Relaxed structures: LaRhGe3

One point defect at a time was put into strained LaRhGe3: Ge vacancy (4-fold site); Ge vacancy (5-fold site); Ge-on-Rh antisite. The perfect cell has 25 atoms. Its lattice was held, and the atoms relaxed.

LaRhGe3 (Fmm2), under +1.2% of biaxial strain in the (110) plane (on the ordered crystal's own axes), relaxed in PBEsol:
{"group": "Fmm2", "cell": {"a": 6.16, "b": 6.295, "c": 10.139}, "sites": [["Ge", "4a", 0, 0, 0.0013], ["Ge", "8b", 0.25, 0.25, 0.3419], ["La", "4a", 0, 0, 0.5783], ["Rh", "4a", 0, 0, 0.2385]]}

A neutral Ge vacancy (4-fold site) in LaRhGe3 (Fmm2), under +1.2% of biaxial strain in the (110) plane (on the ordered crystal's own axes), 25-atom cell, relaxed in PBEsol:
24
Lattice="5.9674 0 -6.1601 -2.6468 5.3482 -6.1601 -0.9866 8.0224 3.0801" pbc="T T T"
Ge 2.753 7.462 -10.807
La 4.029 4.945 -9.218
Rh 1.065 6.804 -9.211
Ge 1.106 4.851 -7.786
Ge 2.787 7.528 -7.69
Rh -0.588 4.092 -6.168
Ge 3.343 5.334 -6.16
La -0.28 7.583 -6.16
Rh 2.713 9.408 -6.152
Ge 0.685 10.746 -6.173
La 2.359 2.226 -6.134
Ge 1.13 4.859 -4.631
Ge -1.514 10.218 -4.628
Ge 2.784 7.554 -4.534
Ge 1.655 2.667 -3.051
La 3.996 4.893 -3.102
Rh 1.015 6.724 -3.11
Ge -0.983 8.03 -3.109
Ge 4.942 7.991 -3.068
Ge -0.542 2.173 -1.532
Ge 1.174 4.919 -1.513
Ge -1.523 10.208 -1.54
Rh -0.568 4.058 0
La -0.275 7.595 -0.026

A neutral Ge vacancy (5-fold site) in LaRhGe3 (Fmm2), under +1.2% of biaxial strain in the (110) plane (on the ordered crystal's own axes), 25-atom cell, relaxed in PBEsol:
24
Lattice="5.9674 0 -6.1601 -2.6468 5.3482 -6.1601 -0.9866 8.0224 3.0801" pbc="T T T"
Ge 2.745 7.545 -10.822
La 4.002 4.925 -9.24
Rh 1.095 6.73 -9.24
Ge 1.097 4.89 -7.658
Ge 2.775 7.588 -7.718
Ge 3.317 5.358 -6.158
La -0.299 7.581 -6.181
La 2.36 2.254 -6.139
Rh -0.611 4.066 -6.123
Rh 2.719 9.45 -6.148
Ge 0.661 10.701 -6.138
Ge 1.16 4.786 -4.572
Ge 2.754 7.552 -4.62
Ge -1.55 10.224 -4.62
La 4.026 4.933 -3.064
Rh 1.038 6.742 -3.092
Ge -0.996 8.031 -3.102
Ge 4.97 8.021 -3.083
Ge -0.454 2.185 -1.588
Ge 1.17 4.787 -1.601
Ge 2.731 7.518 -1.522
Ge -1.437 10.199 -1.48
Rh -0.595 4.092 -0.037
La -0.301 7.575 -0.016

A neutral Ge-on-Rh antisite in LaRhGe3 (Fmm2), under +1.2% of biaxial strain in the (110) plane (on the ordered crystal's own axes), 25-atom cell, relaxed in PBEsol:
25
Lattice="5.9674 0 -6.1601 -2.6468 5.3482 -6.1601 -0.9866 8.0224 3.0801" pbc="T T T"
Ge 2.894 7.556 -10.851
La 4.041 4.901 -9.24
Ge 1.052 6.757 -9.24
Ge 1.152 4.752 -7.63
Ge 2.899 7.569 -7.646
Ge 3.312 5.37 -6.176
La -0.27 7.635 -6.175
Rh 2.734 9.449 -6.158
Rh -0.608 4.079 -6.134
Ge 0.673 10.704 -6.146
Ge 1.133 4.894 -4.653
Ge 2.772 7.541 -4.62
Ge -1.533 10.214 -4.62
Ge 1.545 2.746 -3.08
La 4.001 4.919 -3.125
Rh 1.046 6.729 -3.082
Ge -0.994 8.019 -3.094
Ge 4.958 8.02 -3.064
La 1.339 10.226 -3.066
Ge 2.804 7.415 -1.594
Ge -1.546 10.19 -1.573
Ge -0.563 2.162 -1.508
Ge 1.129 4.888 -1.507
Rh -0.605 4.084 -0.026
La -0.3 7.603 0.045
